Relaxed structures: SnCu

In SnCu, one Sn atom in 16 was replaced by Mg, V or Pt. All runs used one cell of 32 atoms, in which the atoms and the lattice relaxed.

SnCu (P63/mmc), relaxed in r2SCAN+D3(BJ)-ATM:
{"group": "P6_3/mmc", "cell": {"a": 4.12, "c": 4.984}, "sites": [["Cu", "2a", 0, 0, 0], ["Sn", "2c", "1/3", "2/3", 0.25]]}

Mg substituting for Sn in SnCu (P63/mmc), 1 in 16, relaxed in r2SCAN:
{"group": "P-6m2", "cell": {"a": 8.256, "c": 10.027}, "sites": [["Cu", "2h", "1/3", "2/3", 0.1249], ["Cu", "2h", "1/3", "2/3", 0.3726], ["Cu", "6n", 0.3316, 0.1658, 0.3754], ["Cu", "6n", 0.3399, 0.1699, 0.1247], ["Mg", "1a", 0, 0, 0], ["Sn", "1b", 0, 0, 0.5], ["Sn", "2i", "2/3", "1/3", 0.2556], ["Sn", "3j", 0.0012, 0.5006, 0], ["Sn", "3k", 0.0018, 0.5009, 0.5], ["Sn", "6n", 0.1645, 0.329, 0.2445]]}

Mg substituting for Sn in SnCu (P63/mmc), 1 in 16, relaxed in PBEsol:
{"group": "P-6m2", "cell": {"a": 8.215, "c": 9.961}, "sites": [["Cu", "2h", "1/3", "2/3", 0.1249], ["Cu", "2h", "1/3", "2/3", 0.3728], ["Cu", "6n", 0.3318, 0.1659, 0.3754], ["Cu", "6n", 0.3394, 0.1697, 0.1247], ["Mg", "1a", 0, 0, 0], ["Sn", "1b", 0, 0, 0.5], ["Sn", "2i", "2/3", "1/3", 0.2549], ["Sn", "3j", 0.0012, 0.5006, 0], ["Sn", "3k", 0.0018, 0.5009, 0.5], ["Sn", "6n", 0.1647, 0.3294, 0.2451]]}

Mg substituting for Sn in SnCu (P63/mmc), 1 in 16, relaxed in r2SCAN+D3(BJ)-ATM:
{"group": "P-6m2", "cell": {"a": 8.217, "c": 9.981}, "sites": [["Cu", "2h", "1/3", "2/3", 0.1249], ["Cu", "2h", "1/3", "2/3", 0.3727], ["Cu", "6n", 0.3317, 0.1658, 0.3754], ["Cu", "6n", 0.3395, 0.1698, 0.1247], ["Mg", "1a", 0, 0, 0], ["Sn", "1b", 0, 0, 0.5], ["Sn", "2i", "2/3", "1/3", 0.2553], ["Sn", "3j", 0.0012, 0.5006, 0], ["Sn", "3k", 0.0018, 0.5009, 0.5], ["Sn", "6n", 0.1645, 0.3291, 0.2446]]}

V substituting for Sn in SnCu (P63/mmc), 1 in 16, spin-polarized, relaxed in r2SCAN:
{"group": "P-6m2", "cell": {"a": 8.251, "c": 9.993}, "sites": [["Cu", "2h", "1/3", "2/3", 0.1259], ["Cu", "2h", "1/3", "2/3", 0.3731], ["Cu", "6n", 0.3324, 0.1662, 0.3747], ["Cu", "6n", 0.3361, 0.168, 0.1233], ["Sn", "1b", 0, 0, 0.5], ["Sn", "2i", "2/3", "1/3", 0.252], ["Sn", "3j", 0.0021, 0.5011, 0], ["Sn", "3k", 0.0001, 0.5001, 0.5], ["Sn", "6n", 0.1629, 0.3258, 0.2416], ["V", "1a", 0, 0, 0]]}

V substituting for Sn in SnCu (P63/mmc), 1 in 16, spin-polarized, relaxed in PBEsol:
{"group": "P-6m2", "cell": {"a": 8.205, "c": 9.92}, "sites": [["Cu", "2h", "1/3", "2/3", 0.126], ["Cu", "2h", "1/3", "2/3", 0.3733], ["Cu", "6n", 0.3328, 0.1664, 0.1227], ["Cu", "6n", 0.3332, 0.1666, 0.3745], ["Sn", "1b", 0, 0, 0.5], ["Sn", "2i", "2/3", "1/3", 0.2496], ["Sn", "3j", 0.0021, 0.5011, 0], ["Sn", "3k", 0.5, 0.0001, 0.5], ["Sn", "6n", 0.1631, 0.3263, 0.2427], ["V", "1a", 0, 0, 0]]}

V substituting for Sn in SnCu (P63/mmc), 1 in 16, spin-polarized, relaxed in r2SCAN+D3(BJ)-ATM:
{"group": "P-6m2", "cell": {"a": 8.211, "c": 9.947}, "sites": [["Cu", "2h", "1/3", "2/3", 0.126], ["Cu", "2h", "1/3", "2/3", 0.3732], ["Cu", "6n", 0.3325, 0.1662, 0.3747], ["Cu", "6n", 0.3358, 0.1679, 0.1233], ["Sn", "1b", 0, 0, 0.5], ["Sn", "2i", "2/3", "1/3", 0.2518], ["Sn", "3j", 0.0021, 0.5011, 0], ["Sn", "3k", 0.0001, 0.5001, 0.5], ["Sn", "6n", 0.163, 0.3259, 0.2418], ["V", "1a", 0, 0, 0]]}

Pt substituting for Sn in SnCu (P63/mmc), 1 in 16, relaxed in r2SCAN:
{"group": "P-6m2", "cell": {"a": 8.218, "c": 10.022}, "sites": [["Cu", "2h", "1/3", "2/3", 0.1258], ["Cu", "2h", "1/3", "2/3", 0.374], ["Cu", "6n", 0.3273, 0.1637, 0.1225], ["Cu", "6n", 0.3342, 0.1671, 0.3744], ["Pt", "1a", 0, 0, 0], ["Sn", "1b", 0, 0, 0.5], ["Sn", "2i", "2/3", "1/3", 0.2467], ["Sn", "3j", 0.0002, 0.5001, 0], ["Sn", "3k", 0.5, 0.0001, 0.5], ["Sn", "6n", 0.1638, 0.3276, 0.2438]]}

Pt substituting for Sn in SnCu (P63/mmc), 1 in 16, relaxed in PBEsol:
{"group": "P-6m2", "cell": {"a": 8.175, "c": 9.961}, "sites": [["Cu", "2h", "1/3", "2/3", 0.1258], ["Cu", "2h", "1/3", "2/3", 0.374], ["Cu", "6n", 0.3271, 0.1635, 0.1225], ["Cu", "6n", 0.3345, 0.1673, 0.3744], ["Pt", "1a", 0, 0, 0], ["Sn", "1b", 0, 0, 0.5], ["Sn", "2i", "2/3", "1/3", 0.246], ["Sn", "3j", 0.0001, 0.5001, 0], ["Sn", "3k", 0.0002, 0.5001, 0.5], ["Sn", "6n", 0.1638, 0.3275, 0.2439]]}

Pt substituting for Sn in SnCu (P63/mmc), 1 in 16, relaxed in r2SCAN+D3(BJ)-ATM:
{"group": "P-6m2", "cell": {"a": 8.18, "c": 9.974}, "sites": [["Cu", "2h", "1/3", "2/3", 0.1258], ["Cu", "2h", "1/3", "2/3", 0.3739], ["Cu", "6n", 0.3278, 0.1639, 0.1226], ["Cu", "6n", 0.3342, 0.1671, 0.3744], ["Pt", "1a", 0, 0, 0], ["Sn", "1b", 0, 0, 0.5], ["Sn", "2i", "2/3", "1/3", 0.2468], ["Sn", "3j", 0.0001, 0.5001, 0], ["Sn", "3k", 0, 0.5, 0.5], ["Sn", "6n", 0.1638, 0.3276, 0.2438]]}
